Trigonal Cr10BGe6 from first principles

The starting structure is that of Nb10Ge6C (P-31m), with Nb replaced by Cr, and C replaced by B.

VASP relaxed the atoms and the lattice in PBE, with PBE PAW potentials (B, Cr_pv, Ge_d), a 520 eV cutoff, Gaussian smearing of 0.1 eV and 4×4×6 k-points along the computed cell's own vectors. The spins are collinear and spin–orbit coupling is left out, so no moment has an orbital part. An atom's moment is the part within a sphere round it, so the atoms' moments needn't add up to the cell's. In a test, such moments on V to Ni lay typically 0.2 to 0.4 μB from measured ordered moments. In a test, a search of spin orders like the one below ended with antiparallel spins for three in four known antiferromagnets, and with parallel ones for seven in eight ferromagnets.

Computing times, on virtual CPUs of a shared server
Method | k-points | Work | Runs | Total CPU time
PBE (VASP) | 4×4×6 | 1 cell of 17 atoms, relaxed | 4 | 6 h
A total includes any relaxation, mostly from another method's geometry, and further runs for band edges, spin states, other properties or references, whose cells and meshes can differ.

The PBE formation energy is against the pure elements, each relaxed by the same method, and has no fitted corrections. In a test on known compounds, such values lay typically 0.05 eV per atom from measured enthalpies, and over 0.18 in one case of ten. It doesn't show whether the crystal is stable against other compounds.

The crystal is trigonal (P-31m). Its 17-atom cell in POSCAR format:
Cr10BGe6
1.0
7.1477 0 0
-3.5739 6.1901 0
0 0 4.8428
B Cr Ge
1 10 6
Direct
0 0 0.5
0 0.7636 0.2484
0.2364 0.2364 0.2484
0.7636 0 0.2484
0 0.2364 0.7516
0.7636 0.7636 0.7516
0.2364 0 0.7516
0.3333 0.6667 0
0.6667 0.3333 0
0.6667 0.3333 0.5
0.3333 0.6667 0.5
0 0.3954 0.2472
0.6046 0.6046 0.2472
0.3954 0 0.2472
0 0.6046 0.7528
0.3954 0.3954 0.7528
0.6046 0 0.7528

Spin moments in μB, in the same order of atoms:
PBE: −0.12 1.34 1.34 1.34 1.34 1.34 1.34 0.46 0.46 0.93 0.93 −0.06 −0.06 −0.06 −0.06 −0.06 −0.06

Net spin moment of the 17-atom cell: PBE gives 10.58 μB
Formation energy: PBE gives −0.037 eV/atom
Volume: PBE gives 12.60 Å³ per atom

In PBE the state given has parallel spins, and no gap or one of under 0.1 eV. Its spins started with sizes of 3 μB on Cr. The crystal was first relaxed from a start with parallel spins, and two other patterns of signs were then tried at that geometry. The first state is the one given. The nearest other had antiparallel spins that don't cancel, with a net moment of 7.62 μB for this cell, and lay 13 meV per atom of Cr above it. An order that wasn't tried may lie lower. The relaxation kept the symmetry of the atoms and their starting spins. Any distortions of under 0.02 Å were then averaged out.